Relaxed structures: HfSnO4

In HfSnO4, every Hf atom was replaced by Ti, Ge or Zr. Each began in the structure of HfSnO4, and the atoms and the lattice relaxed within its symmetry.

TiSnO4 (Cmmm), relaxed in LDA (VASP):
{"group": "Cmmm", "cell": {"a": 6.578, "b": 6.595, "c": 3.051}, "sites": [["O", "4g", 0.2045, 0.5, 0], ["O", "4j", 0, 0.1864, 0.5], ["Sn", "2c", 0, 0.5, 0.5], ["Ti", "2a", 0, 0, 0]]}

GeSnO4 (Cmmm), relaxed in LDA (VASP):
{"group": "Cmmm", "cell": {"a": 6.395, "b": 6.503, "c": 3.042}, "sites": [["Ge", "2a", 0, 0, 0], ["O", "4g", 0.2086, 0.5, 0], ["O", "4j", 0, 0.1832, 0.5], ["Sn", "2c", 0, 0.5, 0.5]]}

ZrSnO4 (Cmmm), relaxed in LDA (VASP):
{"group": "Cmmm", "cell": {"a": 6.752, "b": 6.817, "c": 3.198}, "sites": [["O", "4h", 0.1958, 0, 0.5], ["O", "4i", 0, 0.3066, 0], ["Sn", "2c", 0, 0.5, 0.5], ["Zr", "2a", 0, 0, 0]]}

GeSnO4 (Cmmm), held on the lattice of HfSnO4, relaxed in LDA (VASP):
{"group": "Cmmm", "cell": {"a": 6.722, "b": 6.773, "c": 3.176}, "sites": [["Ge", "2a", 0, 0, 0], ["O", "4h", 0.1803, 0, 0.5], ["O", "4i", 0, 0.2961, 0], ["Sn", "2c", 0, 0.5, 0.5]]}
